Relaxed structures: NpRh2Ge2

In NpRh2Ge2, every Rh atom was replaced by Co, Ru or Ir. Each began in the structure of NpRh2Ge2, and the atoms and the lattice relaxed within its symmetry.

NpCo2Ge2 (I4/mmm), spin-polarized, relaxed in PBEsol:
{"group": "I4/mmm", "cell": {"a": 3.891, "c": 10.036}, "sites": [["Co", "4d", 0, 0.5, 0.25], ["Ge", "4e", 0, 0, 0.3731], ["Np", "2a", 0, 0, 0]]}

NpCo2Ge2 (I4/mmm), spin-polarized, relaxed in LDA:
{"group": "I4/mmm", "cell": {"a": 3.853, "c": 9.946}, "sites": [["Co", "4d", 0, 0.5, 0.25], ["Ge", "4e", 0, 0, 0.3731], ["Np", "2a", 0, 0, 0]]}

NpRu2Ge2 (I4/mmm), spin-polarized, relaxed in LDA:
{"group": "I4/mmm", "cell": {"a": 4.137, "c": 9.79}, "sites": [["Ge", "4e", 0, 0, 0.3741], ["Np", "2a", 0, 0, 0], ["Ru", "4d", 0, 0.5, 0.25]]}

NpRu2Ge2 (I4/mmm), spin-polarized, relaxed in r2SCAN:
{"group": "I4/mmm", "cell": {"a": 4.251, "c": 9.884}, "sites": [["Ge", "4e", 0, 0, 0.3686], ["Np", "2a", 0, 0, 0], ["Ru", "4d", 0, 0.5, 0.25]]}

NpIr2Ge2 (I4/mmm), spin-polarized, relaxed in LDA:
{"group": "I4/mmm", "cell": {"a": 4.046, "c": 10.295}, "sites": [["Ge", "4e", 0, 0, 0.3816], ["Ir", "4d", 0, 0.5, 0.25], ["Np", "2a", 0, 0, 0]]}

NpIr2Ge2 (I4/mmm), spin-polarized, relaxed in r2SCAN:
{"group": "I4/mmm", "cell": {"a": 4.142, "c": 10.523}, "sites": [["Ge", "4e", 0, 0, 0.3763], ["Ir", "4d", 0, 0.5, 0.25], ["Np", "2a", 0, 0, 0]]}
